Crystal record: Au2AsPO8 (P-4)

This crystal was derived from AuAsO4 (I-4) by replacing 50% of the As by P in an ordered pattern.

Method
The geometry is from HSE06 (VASP, 520 eV cutoff) under symmetry constraints. Values from r2SCAN (VASP) and the machine-learned potential MACE-MPA-0 follow a separate relaxation.

Computing times, on virtual CPUs of a shared Intel Xeon server
Method | k-points | One run
HSE06 (VASP) | 3×2×2 | 5.2 min on 2 CPUs
r2SCAN (VASP) | 6×4×4 | 3 min on 1 CPU
rSCAN (VASP) | 6×4×4 | 4.7 min on 1 CPU
DD-RSH-CAM (VASP) | 3×2×2 | 1.9 min on 4 CPUs
HSE06+BSE (VASP) | 7×5×5 | 21 min on 16 CPUs
MACE-MPA-0 | n/a | under 1 s on 1 CPU
One run is the wall time to compute the 12-atom cell from scratch, at fixed geometry with those k-points, plus any analysis of its bands, orbitals and charges, which differs between methods. One run of DD-RSH-CAM (VASP) leaves out the run for its permittivity. Semilocal runs correct the energies, forces and stresses of HSE06 (VASP) for a coarse k-mesh, and a single run's time leaves them out. The time of a method with +BSE in its name includes its semilocal bands and screening, but not the run whose gap it borrows.

The formation energy's elemental references include orthorhombic P. The HSE06 k-mesh is coarse, which can put its gap about 0.1 eV off.

Structure
data_Au2AsPO8
_symmetry_space_group_name_H-M 'P-4'
_symmetry_Int_Tables_number 81
_cell_length_a 5.977
_cell_length_b 5.977
_cell_length_c 4.466
_cell_angle_alpha 90
_cell_angle_beta 90
_cell_angle_gamma 90
loop_
_atom_site_label
_atom_site_fract_x
_atom_site_fract_y
_atom_site_fract_z
O1 0.3078 0.6172 0.2683
O2 0.0987 0.1838 0.2037
P1 0 0 0
As1 0.5 0.5 0.5
Au1 0 0.5 0.2351

Properties
Band gap (eV): HSE06 gives 3.45, r2SCAN gives 2.04
Formation energy (eV/atom): HSE06 gives −0.983, r2SCAN gives −1.091, MACE-MPA-0 gives −1.092
Volume per atom (Å³): HSE06 gives 13.30, r2SCAN gives 13.07, MACE-MPA-0 gives 14.09
Bulk modulus (GPa): HSE06 gives 58, r2SCAN gives 63, MACE-MPA-0 gives 42
Harmonic-mean hole mass (m_e): r2SCAN gives 2.80
Shear modulus (GPa): HSE06 gives 42, r2SCAN gives 42, MACE-MPA-0 gives 31

In HSE06 the gap is indirect; the conduction edge is mainly Au d and O p. The hybrid DD-RSH-CAM in the program VASP disagrees on the band gap, giving 4.67 eV. Excitons were added by the Bethe-Salpeter equation (HSE06+BSE, in VASP), on r2SCAN bands moved rigidly to the gap of HSE06. A supercell's folded zone can make an indirect gap and its exciton count as direct. In tests, such excitons' binding energies lay 10 to 90% above those of published calculations. The ions are held still. In a polar crystal their screening weakens the real binding, at times severalfold if it is well under 1 eV. HSE06's gap is often 1 to 3 eV too narrow in a wide-gap crystal, and about 1 eV in a thin film, which puts the excitons too low by as much, and an index up to 15% too high. In HSE06+BSE, the lowest direct exciton's binding energy is 1.58 eV and the lowest bright exciton's energy is 2.08 eV. The binding energy counts from the smallest direct gap, and that exciton is dark or weak.

Stability
At 0 K, PBEsol in the program VASP finds no imaginary vibration at the zone centre. Its HSE06 energy of mixing from AuAsO4 and AuPO4 in the I-4 structure is +7 meV/atom.